Relaxed structures: In2Ga2BAs5

A uniaxial stress strained In2Ga2BAs5 along [110]. Positive strain is tensile. Indices refer to the conventional cell of the ordered crystal (I-4m2). The atoms and the rest of the lattice relaxed, so that the only stress is the imposed one.

In2Ga2BAs5 (I-4m2), relaxed in GAM (VASP):
{"group": "I-4m2", "cell": {"a": 4.059, "c": 29.788}, "sites": [["As", "2d", 0, 0.5, 0.75], ["As", "4f", 0, 0.5, 0.1513], ["As", "4f", 0, 0.5, 0.5368], ["B", "2a", 0, 0, 0], ["Ga", "4e", 0, 0, 0.2004], ["In", "4e", 0, 0, 0.4056]]}

In2Ga2BAs5 (I-4m2), relaxed in HISS (our DFT code):
{"group": "I-4m2", "cell": {"a": 3.939, "c": 28.965}, "sites": [["As", "2d", 0, 0.5, 0.75], ["As", "4f", 0, 0.5, 0.152], ["As", "4f", 0, 0.5, 0.5375], ["B", "2a", 0, 0, 0], ["Ga", "4e", 0, 0, 0.2007], ["In", "4e", 0, 0, 0.4049]]}

In2Ga2BAs5 (I-4m2), relaxed in LDA (CP2K):
{"group": "I-4m2", "cell": {"a": 3.93, "c": 28.795}, "sites": [["As", "2d", 0, 0.5, 0.75], ["As", "4f", 0, 0.5, 0.1519], ["As", "4f", 0, 0.5, 0.5368], ["B", "2a", 0, 0, 0], ["Ga", "4e", 0, 0, 0.2007], ["In", "4e", 0, 0, 0.4054]]}

In2Ga2BAs5 (I-4m2), +1.5% uniaxial strain along [110], relaxed in r2SCAN (our DFT code):
{"group": "F222", "cell": {"a": 5.583, "b": 5.696, "c": 28.996}, "sites": [["As", "4c", 0.25, 0.25, 0.25], ["As", "8h", 0.25, 0.25, 0.0375], ["As", "8h", 0.25, 0.25, 0.6523], ["B", "4a", 0, 0, 0], ["Ga", "8g", 0, 0, 0.2009], ["In", "8g", 0, 0, 0.4049]]}

In2Ga2BAs5 (I-4m2), +1.5% uniaxial strain along [110], relaxed in PBEsol (our DFT code):
{"group": "F222", "cell": {"a": 5.56, "b": 5.676, "c": 28.888}, "sites": [["As", "4c", 0.25, 0.25, 0.25], ["As", "8h", 0.25, 0.25, 0.0367], ["As", "8h", 0.25, 0.25, 0.6518], ["B", "4a", 0, 0, 0], ["Ga", "8g", 0, 0, 0.2006], ["In", "8g", 0, 0, 0.4054]]}

In2Ga2BAs5 (I-4m2), +1.5% uniaxial strain along [110], relaxed in GAM (VASP):
{"group": "F222", "cell": {"a": 5.713, "b": 5.827, "c": 29.682}, "sites": [["As", "4c", 0.25, 0.25, 0.25], ["As", "8h", 0.25, 0.25, 0.0368], ["As", "8h", 0.25, 0.25, 0.6513], ["B", "4a", 0, 0, 0], ["Ga", "8g", 0, 0, 0.2004], ["In", "8g", 0, 0, 0.4056]]}

In2Ga2BAs5 (I-4m2), +1.5% uniaxial strain along [110], relaxed in HISS (our DFT code):
{"group": "F222", "cell": {"a": 5.544, "b": 5.655, "c": 28.85}, "sites": [["As", "4c", 0.25, 0.25, 0.25], ["As", "8h", 0.25, 0.25, 0.0376], ["As", "8h", 0.25, 0.25, 0.652], ["B", "4a", 0, 0, 0], ["Ga", "8g", 0, 0, 0.2007], ["In", "8g", 0, 0, 0.4049]]}

In2Ga2BAs5 (I-4m2), +1.5% uniaxial strain along [110], relaxed in LDA (CP2K):
{"group": "F222", "cell": {"a": 5.528, "b": 5.642, "c": 28.678}, "sites": [["As", "4c", 0.25, 0.25, 0.25], ["As", "8h", 0.25, 0.25, 0.0368], ["As", "8h", 0.25, 0.25, 0.6518], ["B", "4a", 0, 0, 0], ["Ga", "8g", 0, 0, 0.2006], ["In", "8g", 0, 0, 0.4054]]}

In2Ga2BAs5 (I-4m2), +3% uniaxial strain along [110], relaxed in r2SCAN (our DFT code):
{"group": "F222", "cell": {"a": 5.556, "b": 5.78, "c": 28.887}, "sites": [["As", "4c", 0.25, 0.25, 0.25], ["As", "8h", 0.25, 0.25, 0.0375], ["As", "8h", 0.25, 0.25, 0.6523], ["B", "4a", 0, 0, 0], ["Ga", "8g", 0, 0, 0.2009], ["In", "8g", 0, 0, 0.4049]]}

In2Ga2BAs5 (I-4m2), +3% uniaxial strain along [110], relaxed in PBEsol (our DFT code):
{"group": "F222", "cell": {"a": 5.53, "b": 5.76, "c": 28.778}, "sites": [["As", "4c", 0.25, 0.25, 0.25], ["As", "8h", 0.25, 0.25, 0.0366], ["As", "8h", 0.25, 0.25, 0.6518], ["B", "4a", 0, 0, 0], ["Ga", "8g", 0, 0, 0.2006], ["In", "8g", 0, 0, 0.4055]]}

In2Ga2BAs5 (I-4m2), +3% uniaxial strain along [110], relaxed in GAM (VASP):
{"group": "F222", "cell": {"a": 5.69, "b": 5.913, "c": 29.581}, "sites": [["As", "4c", 0.25, 0.25, 0.25], ["As", "8h", 0.25, 0.25, 0.0368], ["As", "8h", 0.25, 0.25, 0.6513], ["B", "4a", 0, 0, 0], ["Ga", "8g", 0, 0, 0.2004], ["In", "8g", 0, 0, 0.4056]]}

In2Ga2BAs5 (I-4m2), +3% uniaxial strain along [110], relaxed in HISS (our DFT code):
{"group": "F222", "cell": {"a": 5.519, "b": 5.738, "c": 28.743}, "sites": [["As", "4c", 0.25, 0.25, 0.25], ["As", "8h", 0.25, 0.25, 0.0376], ["As", "8h", 0.25, 0.25, 0.652], ["B", "4a", 0, 0, 0], ["Ga", "8g", 0, 0, 0.2007], ["In", "8g", 0, 0, 0.4049]]}

In2Ga2BAs5 (I-4m2), +3% uniaxial strain along [110], relaxed in LDA (CP2K):
{"group": "F222", "cell": {"a": 5.498, "b": 5.725, "c": 28.57}, "sites": [["As", "4c", 0.25, 0.25, 0.25], ["As", "8h", 0.25, 0.25, 0.0367], ["As", "8h", 0.25, 0.25, 0.6518], ["B", "4a", 0, 0, 0], ["Ga", "8g", 0, 0, 0.2006], ["In", "8g", 0, 0, 0.4055]]}

In2Ga2BAs5 (I-4m2), +4.5% uniaxial strain along [110], relaxed in r2SCAN (our DFT code):
{"group": "F222", "cell": {"a": 5.531, "b": 5.865, "c": 28.788}, "sites": [["As", "4c", 0.25, 0.25, 0.25], ["As", "8h", 0.25, 0.25, 0.0375], ["As", "8h", 0.25, 0.25, 0.6523], ["B", "4a", 0, 0, 0], ["Ga", "8g", 0, 0, 0.2009], ["In", "8g", 0, 0, 0.4049]]}

In2Ga2BAs5 (I-4m2), +4.5% uniaxial strain along [110], relaxed in PBEsol (our DFT code):
{"group": "F222", "cell": {"a": 5.502, "b": 5.844, "c": 28.672}, "sites": [["As", "4c", 0.25, 0.25, 0.25], ["As", "8h", 0.25, 0.25, 0.0366], ["As", "8h", 0.25, 0.25, 0.6518], ["B", "4a", 0, 0, 0], ["Ga", "8g", 0, 0, 0.2006], ["In", "8g", 0, 0, 0.4055]]}

In2Ga2BAs5 (I-4m2), +4.5% uniaxial strain along [110], relaxed in GAM (VASP):
{"group": "F222", "cell": {"a": 5.668, "b": 5.999, "c": 29.489}, "sites": [["As", "4c", 0.25, 0.25, 0.25], ["As", "8h", 0.25, 0.25, 0.0368], ["As", "8h", 0.25, 0.25, 0.6512], ["B", "4a", 0, 0, 0], ["Ga", "8g", 0, 0, 0.2004], ["In", "8g", 0, 0, 0.4056]]}

In2Ga2BAs5 (I-4m2), +4.5% uniaxial strain along [110], relaxed in HISS (our DFT code):
{"group": "F222", "cell": {"a": 5.495, "b": 5.822, "c": 28.639}, "sites": [["As", "4c", 0.25, 0.25, 0.25], ["As", "8h", 0.25, 0.25, 0.0377], ["As", "8h", 0.25, 0.25, 0.652], ["B", "4a", 0, 0, 0], ["Ga", "8g", 0, 0, 0.2008], ["In", "8g", 0, 0, 0.4049]]}

In2Ga2BAs5 (I-4m2), +4.5% uniaxial strain along [110], relaxed in LDA (CP2K):
{"group": "F222", "cell": {"a": 5.471, "b": 5.809, "c": 28.463}, "sites": [["As", "4c", 0.25, 0.25, 0.25], ["As", "8h", 0.25, 0.25, 0.0367], ["As", "8h", 0.25, 0.25, 0.6518], ["B", "4a", 0, 0, 0], ["Ga", "8g", 0, 0, 0.2006], ["In", "8g", 0, 0, 0.4055]]}

In2Ga2BAs5 (I-4m2), +4.5% uniaxial strain along [110], other dimensions held, relaxed in r2SCAN (our DFT code):
{"group": "F222", "cell": {"a": 5.612, "b": 5.865, "c": 29.112}, "sites": [["As", "4c", 0.25, 0.25, 0.25], ["As", "8h", 0.25, 0.25, 0.0377], ["As", "8h", 0.25, 0.25, 0.6523], ["B", "4a", 0, 0, 0], ["Ga", "8g", 0, 0, 0.2009], ["In", "8g", 0, 0, 0.4048]]}

In2Ga2BAs5 (I-4m2), +4.5% uniaxial strain along [110], other dimensions held, relaxed in PBEsol (our DFT code):
{"group": "F222", "cell": {"a": 5.592, "b": 5.844, "c": 29.001}, "sites": [["As", "4c", 0.25, 0.25, 0.25], ["As", "8h", 0.25, 0.25, 0.0369], ["As", "8h", 0.25, 0.25, 0.6518], ["B", "4a", 0, 0, 0], ["Ga", "8g", 0, 0, 0.2006], ["In", "8g", 0, 0, 0.4054]]}

In2Ga2BAs5 (I-4m2), +4.5% uniaxial strain along [110], other dimensions held, relaxed in GAM (VASP):
{"group": "F222", "cell": {"a": 5.741, "b": 5.999, "c": 29.786}, "sites": [["As", "4c", 0.25, 0.25, 0.25], ["As", "8h", 0.25, 0.25, 0.037], ["As", "8h", 0.25, 0.25, 0.6512], ["B", "4a", 0, 0, 0], ["Ga", "8g", 0, 0, 0.2004], ["In", "8g", 0, 0, 0.4056]]}

In2Ga2BAs5 (I-4m2), +4.5% uniaxial strain along [110], other dimensions held, relaxed in HISS (our DFT code):
{"group": "F222", "cell": {"a": 5.571, "b": 5.822, "c": 28.964}, "sites": [["As", "4c", 0.25, 0.25, 0.25], ["As", "8h", 0.25, 0.25, 0.0379], ["As", "8h", 0.25, 0.25, 0.652], ["B", "4a", 0, 0, 0], ["Ga", "8g", 0, 0, 0.2007], ["In", "8g", 0, 0, 0.4048]]}

In2Ga2BAs5 (I-4m2), +4.5% uniaxial strain along [110], other dimensions held, relaxed in LDA (CP2K):
{"group": "F222", "cell": {"a": 5.559, "b": 5.809, "c": 28.797}, "sites": [["As", "4c", 0.25, 0.25, 0.25], ["As", "8h", 0.25, 0.25, 0.037], ["As", "8h", 0.25, 0.25, 0.6518], ["B", "4a", 0, 0, 0], ["Ga", "8g", 0, 0, 0.2006], ["In", "8g", 0, 0, 0.4054]]}
